Computed properties of ScNb3Co8 (R3m)

This crystal was modelled from ScZr3Co8 (R3m) by replacing Zr by Nb.

r2SCAN: meta-GGA DFT (our DFT code), gave the structure
HSE06: hybrid DFT (our DFT code), at the r2SCAN geometry
PBEsol: plane-wave DFT (our DFT code), relaxed for itself
MACE-MPA-0: machine-learned potential, relaxed for itself

Computing times, on virtual CPUs of a shared AMD EPYC server
Method | k-points | One run
r2SCAN (our DFT code) | 8×8×8 | 2.7 min on 1 CPU
r2SCAN (VASP) | 8×8×8 | not given
PBEsol (our DFT code) | 8×8×8 | 1.7 min on 1 CPU
HSE06 (our DFT code) | 8×8×8 | 4 min on 16 CPUs
MACE-MPA-0 | n/a | under 1 s on 1 CPU
One run is the wall time to compute the 12-atom cell from scratch, at fixed geometry with those k-points, plus any analysis of its bands, orbitals and charges, which differs between methods.

The properties listed below are for a state with no moment on Co. HSE06 tends to make a metal's bands too wide and its moments too large, so a GGA is often nearer to measurement. The density of states is a broadened average over interpolated bands, and can be 20% or more from the value at the Fermi level itself. A review of the runs doubts the formation energy and density of states from r2SCAN (our DFT code) and HSE06 (our DFT code), as a missing or small moment may come from starting with too little spin, or none.

{"space_group": "R3m (No. 160, hexagonal axes)", "abc_angstrom": [4.735, 4.735, 23.196], "angles": [90, 90, 120], "sites": [["Sc", "3a", 0, 0, 0.9998], ["Co", "3a", 0, 0, 0.6863], ["Co", "3a", 0, 0, 0.1866], ["Co", "9b", 0.1682, 0.3365, 0.269], ["Co", "9b", 0.3352, 0.1676, 0.1046], ["Nb", "3a", 0, 0, 0.8736], ["Nb", "3a", 0, 0, 0.4981], ["Nb", "3a", 0, 0, 0.3742]]}

At 0 K, MACE-MPA-0 finds no imaginary vibration in a supercell of 48 atoms.

Property | Method and value
Formation energy (eV/atom) | r2SCAN gives −0.028, PBEsol gives −0.231, MACE-MPA-0 gives −0.188
Volume per atom (Å³) | r2SCAN gives 12.51, PBEsol gives 12.35, MACE-MPA-0 gives 13.00
Bulk modulus (GPa) | MACE-MPA-0 gives 194
Density of states within 0.4 eV of E_F (states/eV per atom) | r2SCAN gives 1.31, HSE06 gives 0.84, PBEsol gives 1.39

It has no band gap in r2SCAN, and the states at the Fermi level are mainly Co d. It has none in HSE06 either.